Computed properties of LiTiPdGa (F-43m)

The starting structure is a calculated one from the Open Quantum Materials Database.

Method
We optimised the atoms and lattice with plane-wave r2SCAN in VASP, keeping the symmetry. We then ran the hybrid HSE06 (VASP) on the result.

Computing times, on virtual CPUs of a shared Intel Xeon server
Method | k-points | One run
r2SCAN (VASP) | 8×8×8 | not given
TPSS (VASP) | 8×8×8 | not given
r2SCAN0 (VASP) | 5×5×5 | not given
HSE06 (VASP) | 5×5×5 | not given
RPA@r2SCAN (VASP) | n/a | not given
PBEsol+DMFT (w2dynamics) | 18×18×18 | 8.4 min on 8 CPUs
One run is the wall time to compute the 4-atom cell from scratch, at fixed geometry with those k-points, plus any analysis of its bands, orbitals and charges, which differs between methods. The RPA's time for a cell covers about twenty starts of its program, on the primitive cell and several k-meshes, which count as one run. DMFT's k-points and times are for primitive cells, which can have fewer atoms, and one run covers its bands and all the iterations of its loop.

A mobility here is the drift mobility that phonons alone allow, with no impurities, defects or alloy disorder; a Hall mobility can be 0.6 to 2 times that. It is from the Boltzmann equation at the r2SCAN geometry, with bands fitted to a separate HSE06 run and spin–orbit coupling added. The phonons and couplings are PBEsol's, as the program for them takes no meta-GGA. The phonons are adjusted to match the speeds of sound and zone-centre vibrations of r2SCAN (VASP), and PBEsol's permittivity is lowered by a rule tuned to measured ones. In tests with r2SCAN the mobility was 0.7 to 1.2 times the highest measured one for the purest crystals (Si, Ge, GaAs and InP). Across 33 crystals this ratio was typically 1.3, as it was with PBEsol, and between 0.8 and 5 in four cases out of five. A change of under about 10% can be numerical.

Properties
Property | Method and value
Band gap (eV) | r2SCAN gives 0.94, HSE06 gives 1.14
Formation energy (eV/atom) | r2SCAN gives −0.617
Volume per atom (Å³) | r2SCAN gives 14.16
Electron mobility at 300 K (mean over directions), in cm²/(V s) | r2SCAN gives 31.4

In r2SCAN the gap is indirect; the valence edge is mainly Ti d; the conduction edge is mainly Ti d and Pd d. r2SCAN0 typically makes a semiconductor's gap 0.7 eV too wide. The hybrid r2SCAN0 in the program VASP disagrees on the band gap, giving 1.88 eV. Dynamical mean-field theory (PBEsol+DMFT in w2dynamics; U = 5.1 eV and J = 0.7 eV on Pd d; U = 3.7 eV and J = 0.57 eV on Ti d) describes the paramagnet at 600 K. Such results depend on U and J, and a gap is typically 0.6 eV off. The paramagnet is an insulator, whose states are 62% Ti and Pd d just below the gap and 92% just above. It has a gap of about 0.6 eV and no large unscreened d moment.

Stability
At 0 K, r2SCAN finds no imaginary vibration at the zone centre. The RPA's numerical error is about 5 meV per atom in a crystal with a clear gap and 15 in one without, or at times three times that, so it doesn't resolve smaller differences. In RPA@r2SCAN (VASP), at the r2SCAN geometry, this crystal's formation energy from the elements is −0.603 eV/atom.

Structure
{"space_group": "F-43m (No. 216)", "abc_angstrom": [6.096, 6.096, 6.096], "angles": [90, 90, 90], "sites": [["Li", "4a", 0, 0, 0], ["Ti", "4c", 0.25, 0.25, 0.25], ["Ga", "4d", 0.25, 0.25, 0.75], ["Pd", "4b", 0, 0, 0.5]]}